Relaxed structures: Sc6SiSe3S2

Films of Sc6SiSe3S2 with (010) faces were cut to different thicknesses. Each has the bulk's composition, and bare surfaces. Indices refer to the conventional cell of the ordered crystal (C2/m). On the hexagonal axes of the simpler crystal in which Si and S aren't told apart, (010) is of the type {11-20}. The in-plane lattice was held at the bulk's, and all atoms relaxed.

Sc6SiSe3S2 (C2/m), relaxed in PBEsol:
{"group": "C2/m", "cell": {"a": 6.478, "b": 11.215, "c": 6.585, "beta": 109.13}, "sites": [["S", "4g", 0, 0.3332, 0], ["Sc", "4i", 0.2424, 0.5, 0.2277], ["Sc", "8j", 0.2429, 0.1667, 0.2294], ["Se", "2d", 0, 0.5, 0.5], ["Se", "4h", 0, 0.1664, 0.5], ["Si", "2a", 0, 0, 0]]}

The (010) surface of Sc6SiSe3S2 (C2/m), 5.6 Å film, relaxed in r2SCAN:
12
Lattice="6.6584 -0.0059 0 -2.1513 6.2041 0 0 0 16.7418" pbc="T T F"
Se 2.254 3.099 6.345
S 0 0 6.496
Sc 4.549 1.561 6.675
Sc -0.042 4.637 6.675
Se 3.329 -0.003 8.371
Sc 1.052 1.559 8.371
Si -1.076 3.102 8.371
Sc 3.455 4.64 8.371
Sc 4.549 1.561 10.067
Sc -0.042 4.637 10.067
S 0 0 10.246
Se 2.254 3.099 10.397

The (010) surface of Sc6SiSe3S2 (C2/m), 5.6 Å film, relaxed in PBEsol:
12
Lattice="6.5848 -0.0004 0 -2.1226 6.12 0 0 0 16.7418" pbc="T T F"
Se 2.231 3.06 6.357
S 0 0 6.507
Sc 4.489 1.524 6.675
Sc -0.027 4.596 6.675
Se 3.292 0 8.371
Sc 1.055 1.529 8.371
Si -1.061 3.06 8.371
Sc 3.408 4.591 8.371
Sc 4.489 1.524 10.066
Sc -0.027 4.596 10.066
S 0 0 10.235
Se 2.231 3.06 10.385

The (010) surface of Sc6SiSe3S2 (C2/m), 11.2 Å film, relaxed in r2SCAN:
24
Lattice="6.6584 -0.0059 0 -2.1513 6.2041 0 0 0 22.3496" pbc="T T F"
Se 2.254 3.099 6.282
S 0 0 6.407
Sc 4.549 1.57 6.673
Sc -0.042 4.628 6.673
Sc 1.017 1.549 8.239
Sc 3.49 4.649 8.239
Se 3.329 -0.003 8.371
Si -1.076 3.102 8.374
S 0 0 10.183
Sc 4.587 1.608 10.233
Se 2.254 3.099 10.221
Sc -0.08 4.591 10.233
Se 3.329 -0.003 12.128
Sc 0.996 1.489 12.117
Sc 3.512 4.71 12.117
S -1.076 3.102 12.167
Si 0 0 13.976
Se 2.254 3.099 13.978
Sc 4.565 1.547 14.11
Sc -0.058 4.652 14.11
Sc 1.034 1.526 15.676
Sc 3.473 4.673 15.676
S -1.076 3.102 15.942
Se 3.329 -0.003 16.067

The (010) surface of Sc6SiSe3S2 (C2/m), 11.2 Å film, relaxed in PBEsol:
24
Lattice="6.5848 -0.0004 0 -2.1226 6.12 0 0 0 22.3496" pbc="T T F"
Se 2.231 3.06 6.346
S 0 0 6.458
Sc 4.482 1.526 6.726
Sc -0.02 4.594 6.726
Sc 1.019 1.509 8.297
Sc 3.443 4.611 8.297
Se 3.292 0 8.441
Si -1.061 3.06 8.41
S 0 0 10.192
Se 2.231 3.06 10.219
Sc 4.538 1.572 10.288
Sc -0.076 4.548 10.288
Se 3.292 0 12.13
Sc 0.985 1.488 12.062
Sc 3.477 4.632 12.062
S -1.061 3.06 12.158
Si 0 0 13.939
Se 2.231 3.06 13.909
Sc 4.504 1.551 14.053
Sc -0.042 4.569 14.053
Sc 1.041 1.534 15.624
Sc 3.421 4.586 15.624
S -1.061 3.06 15.891
Se 3.292 0 16.003

The (010) surface of Sc6SiSe3S2 (C2/m), 16.8 Å film, relaxed in r2SCAN:
36
Lattice="6.6584 -0.0059 0 -2.1513 6.2041 0 0 0 27.9573" pbc="T T F"
Se 2.254 3.099 6.244
S 0 0 6.374
Sc 4.549 1.572 6.635
Sc -0.042 4.626 6.635
Sc 1.019 1.553 8.197
Sc 3.488 4.645 8.197
Se 3.329 -0.003 8.323
Si -1.076 3.102 8.33
S 0 0 10.16
Sc 4.583 1.609 10.183
Se 2.254 3.099 10.191
Sc -0.076 4.589 10.183
Se 3.329 -0.003 12.078
Sc 1.002 1.493 12.097
S -1.076 3.102 12.096
Sc 3.505 4.706 12.097
Si 0 0 13.979
Sc 4.601 1.564 13.979
Se 2.254 3.099 13.979
Sc -0.094 4.635 13.979
Se 3.329 -0.003 15.879
Sc 1.002 1.493 15.86
S -1.076 3.102 15.861
Sc 3.505 4.706 15.86
S 0 0 17.798
Sc 4.583 1.609 17.774
Se 2.254 3.099 17.767
Sc -0.076 4.589 17.774
Se 3.329 -0.003 19.635
Si -1.076 3.102 19.628
Sc 1.019 1.553 19.76
Sc 3.488 4.645 19.76
Sc 4.549 1.572 21.323
Sc -0.042 4.626 21.323
S 0 0 21.584
Se 2.254 3.099 21.714

The (010) surface of Sc6SiSe3S2 (C2/m), 16.8 Å film, relaxed in PBEsol:
36
Lattice="6.5848 -0.0004 0 -2.1226 6.12 0 0 0 27.9573" pbc="T T F"
Se 2.231 3.06 6.344
S 0 0 6.46
Sc 4.483 1.527 6.72
Sc -0.02 4.593 6.72
Sc 1.021 1.513 8.291
Sc 3.442 4.607 8.291
Se 3.292 0 8.428
Si -1.061 3.06 8.399
S 0 0 10.209
Se 2.231 3.06 10.233
Sc 4.533 1.572 10.261
Sc -0.07 4.548 10.261
Se 3.292 0 12.123
Sc 0.995 1.486 12.1
S -1.061 3.06 12.119
Sc 3.467 4.633 12.1
Si 0 0 13.979
Sc 4.539 1.571 13.979
Se 2.231 3.06 13.979
Sc -0.076 4.548 13.979
Se 3.292 0 15.834
S -1.061 3.06 15.839
Sc 0.995 1.486 15.857
Sc 3.467 4.633 15.857
S 0 0 17.749
Sc 4.533 1.572 17.697
Se 2.231 3.06 17.724
Sc -0.07 4.548 17.697
Se 3.292 0 19.529
Si -1.061 3.06 19.558
Sc 1.021 1.513 19.666
Sc 3.442 4.607 19.666
Sc 4.483 1.527 21.237
Sc -0.02 4.593 21.237
S 0 0 21.497
Se 2.231 3.06 21.614
